Relaxed structures: TiNiAl2

In TiNiAl2 at 4.5 GPa, every Ni atom was replaced by Co, Ru, Pd or Pt. Each began in the structure of TiNiAl2, and the atoms and the lattice relaxed at 4.5 GPa within its symmetry.

TiCoAl2 (Fm-3m), at 4.5 GPa, spin-polarized, relaxed in PBEsol (GPAW):
{"group": "Fm-3m", "cell": {"a": 5.946}, "sites": [["Al", "8c", 0.25, 0.25, 0.25], ["Co", "4b", 0, 0, 0.5], ["Ti", "4a", 0, 0, 0]]}

TiRuAl2 (Fm-3m), at 4.5 GPa, spin-polarized, relaxed in PBEsol (GPAW):
{"group": "Fm-3m", "cell": {"a": 6.071}, "sites": [["Al", "8c", 0.25, 0.25, 0.25], ["Ru", "4b", 0, 0, 0.5], ["Ti", "4a", 0, 0, 0]]}

TiPdAl2 (Fm-3m), at 4.5 GPa, spin-polarized, relaxed in PBEsol (GPAW):
{"group": "Fm-3m", "cell": {"a": 6.142}, "sites": [["Al", "8c", 0.25, 0.25, 0.25], ["Pd", "4b", 0, 0, 0.5], ["Ti", "4a", 0, 0, 0]]}

TiPtAl2 (Fm-3m), at 4.5 GPa, spin-polarized, relaxed in PBEsol (GPAW):
{"group": "Fm-3m", "cell": {"a": 6.131}, "sites": [["Al", "8c", 0.25, 0.25, 0.25], ["Pt", "4b", 0, 0, 0.5], ["Ti", "4a", 0, 0, 0]]}
